Relaxed structures: Ag3Sn

In Ag3Sn, one Ag atom in 24 (site 1 of 2) was replaced by Zn or Pd. All runs used one cell of 32 atoms, in which the atoms and the lattice relaxed.

Ag3Sn (Pmmn), relaxed in PBEsol (VASP):
{"group": "Pmmn", "origin": 2, "cell": {"a": 4.766, "b": 5.966, "c": 5.109}, "sites": [["Ag", "2b", 0.25, 0.75, 0.3248], ["Ag", "4e", 0.25, 0.5009, 0.8361], ["Sn", "2a", 0.25, 0.25, 0.332]]}

Zn substituting for Ag (site 1 of 2) in Ag3Sn (Pmmn), 1 in 24, relaxed in PBEsol (VASP):
{"group": "Imm2", "cell": {"a": 9.48, "b": 11.911, "c": 10.276}, "sites": [["Ag", "2a", 0, 0, 0.412], ["Ag", "2b", 0, 0.5, 0.4135], ["Ag", "2b", 0, 0.5, 0.9118], ["Ag", "4d", 0, 0.1239, 0.1658], ["Ag", "4d", 0, 0.1243, 0.6695], ["Ag", "4d", 0, 0.375, 0.6684], ["Ag", "4d", 0, 0.3755, 0.1702], ["Ag", "8e", 0.2476, 0.1239, 0.8332], ["Ag", "8e", 0.2492, 0.1262, 0.3317], ["Ag", "8e", 0.2499, 0.2504, 0.0883], ["Sn", "4c", 0.2491, 0, 0.0843], ["Sn", "4c", 0.2492, 0.5, 0.0827], ["Sn", "4d", 0, 0.2501, 0.416], ["Sn", "4d", 0, 0.2511, 0.9171], ["Zn", "2a", 0, 0, 0.9019]]}

Pd substituting for Ag (site 1 of 2) in Ag3Sn (Pmmn), 1 in 24, relaxed in PBEsol (VASP):
{"group": "Imm2", "cell": {"a": 9.513, "b": 11.85, "c": 10.234}, "sites": [["Ag", "2a", 0, 0, 0.4132], ["Ag", "2b", 0, 0.5, 0.4136], ["Ag", "2b", 0, 0.5, 0.9132], ["Ag", "4d", 0, 0.1223, 0.6703], ["Ag", "4d", 0, 0.126, 0.1715], ["Ag", "4d", 0, 0.3758, 0.1674], ["Ag", "4d", 0, 0.3763, 0.6683], ["Ag", "8e", 0.2479, 0.3745, 0.8309], ["Ag", "8e", 0.2492, 0.2498, 0.5867], ["Ag", "8e", 0.2499, 0.3753, 0.3303], ["Pd", "2a", 0, 0, 0.9229], ["Sn", "4c", 0.2436, 0, 0.0796], ["Sn", "4c", 0.2498, 0.5, 0.0823], ["Sn", "4d", 0, 0.2424, 0.917], ["Sn", "4d", 0, 0.2501, 0.4166]]}
